Computed properties of BaAg2InSn (Imm2)

The starting structure is a calculated one from the Alexandria database (agm005003835).

How was it computed?
VASP relaxed the cell in r2SCAN, with PBE PAW potentials (Ag, In_d, Sn_d, Ba_sv_GW), a 520 eV cutoff, Gaussian smearing of 0.1 eV. A copy was also relaxed with PBEsol (GPAW) and the machine-learned potential PET-MAD-S 1.6.

Computing times, on virtual CPUs of a shared AMD EPYC server
Method | k-points | One run
r2SCAN (VASP) | 8×8×8 | not given
r2SCAN (GPAW) | 8×8×8 | 7.5 min on 8 CPUs
PBEsol (GPAW) | 8×8×8 | 3.8 min on 4 CPUs
PET-MAD-S 1.6 | n/a | under 1 s on 1 CPU
One run is the wall time to compute the 5-atom cell from scratch, at fixed geometry with those k-points, plus any analysis of its bands, orbitals and charges, which differs between methods.

The density of states is a broadened average over interpolated bands, and can be 20% or more from the value at the Fermi level itself.

What does the calculation predict?
Property | Method and value
Formation energy (eV/atom) | r2SCAN gives −0.401, PBEsol gives −0.366, PET-MAD-S 1.6 gives −0.413
Volume per atom (Å³) | r2SCAN gives 27.14, PBEsol gives 26.02, PET-MAD-S 1.6 gives 27.08
Bulk modulus (GPa) | PBEsol gives 54, PET-MAD-S 1.6 gives 47
Density of states at E_F (states/eV per atom) | r2SCAN gives 0.40, PBEsol gives 0.44
Shear modulus (GPa) | PBEsol gives 19, PET-MAD-S 1.6 gives 20
Debye temperature from elasticity (K) | PBEsol gives 178, PET-MAD-S 1.6 gives 186
Highest phonon at Γ (cm⁻¹) | PBEsol gives 159, PET-MAD-S 1.6 gives 152

It has no band gap in r2SCAN.

What is known of its stability?
At 0 K, PBEsol finds no imaginary vibration at the zone centre.

Where are the atoms?
data_BaAg2InSn
_symmetry_space_group_name_H-M 'Imm2'
_symmetry_Int_Tables_number 44
_cell_length_a 4.733
_cell_length_b 4.855
_cell_length_c 11.813
_cell_angle_alpha 90
_cell_angle_beta 90
_cell_angle_gamma 90
loop_
_atom_site_label
_atom_site_fract_x
_atom_site_fract_y
_atom_site_fract_z
Ag1 0 0 0.6219
Ag2 0 0.5 0.2623
In1 0.5 0 0.2393
Sn1 0 0 0.3862
Ba1 0 0 0.0002